Cd4ZnHg3Se4Te4 (Cm)

Cd4ZnHg3Se4Te4 was built from CdZnSeTe (R3m; itself made from ZnTe by substitution) by replacing 75% of the Zn by Hg in an ordered pattern.

Structure relaxed by PBEsol in the program VASP. Also run on that structure: the hybrid HSE06 (VASP). Relaxed separately: the machine-learned potential MACE-MPA-0+D3(BJ).

Computing times, on virtual CPUs of a shared AMD EPYC server
Method | k-points | One run
PBEsol (VASP) | 6×4×6 | 2.7 min on 12 CPUs
r2SCAN (VASP) | 6×4×6 | 16 min on 16 CPUs
HSE06 (VASP) | 3×2×3 | 19 min on 16 CPUs
MACE-MPA-0+D3(BJ) | n/a | under 1 s on 1 CPU
One run is the wall time to compute the 16-atom cell from scratch, at fixed geometry with those k-points, plus any analysis of its bands, orbitals and charges, which differs between methods.

Spin-orbit coupling is left out of the properties listed below, though the crystal holds Hg and Te.

Property | PBEsol | HSE06 | MACE-MPA-0+D3(BJ)
Band gap (eV) | 0.00 | 0.34 | n/a
Formation energy (eV/atom) | −0.324 | n/a | −0.310
Volume per atom (Å³) | 30.58 | n/a | 31.44
Bulk modulus (GPa) | n/a | n/a | 41

It has no band gap in PBEsol.

At 0 K, MACE-MPA-0+D3(BJ) finds no imaginary vibration in a supercell of 32 atoms.

The crystal is monoclinic, Cm (No. 8), with a = 29.039 Å, b = 4.420 Å, c = 7.655 Å, β = 95.1°. Its sites are Hg 2a (0.8053, 0, 0.931), 2a (0.3025, 0, 0.438), 2a (0.1859, 0, 0.059); Zn 2a (0.6874, 0, 0.561); Se 2a (0.2779, 0, 0.091), 2a (0.7720, 0, 0.592), 2a (0.1645, 0, 0.703), 2a (0.6614, 0, 0.239); Cd 2a (0.9356, 0, 0.313), 2a (0.4411, 0, 0.813), 2a (0.0737, 0, 0.687), 2a (0.5707, 0, 0.197); Te 2a (0.9025, 0, 0.963), 2a (0.3998, 0, 0.471), 2a (0.5374, 0, 0.846), 2a (0.0322, 0, 0.346). Zn has 4 Se at 2.45 to 2.58 Å.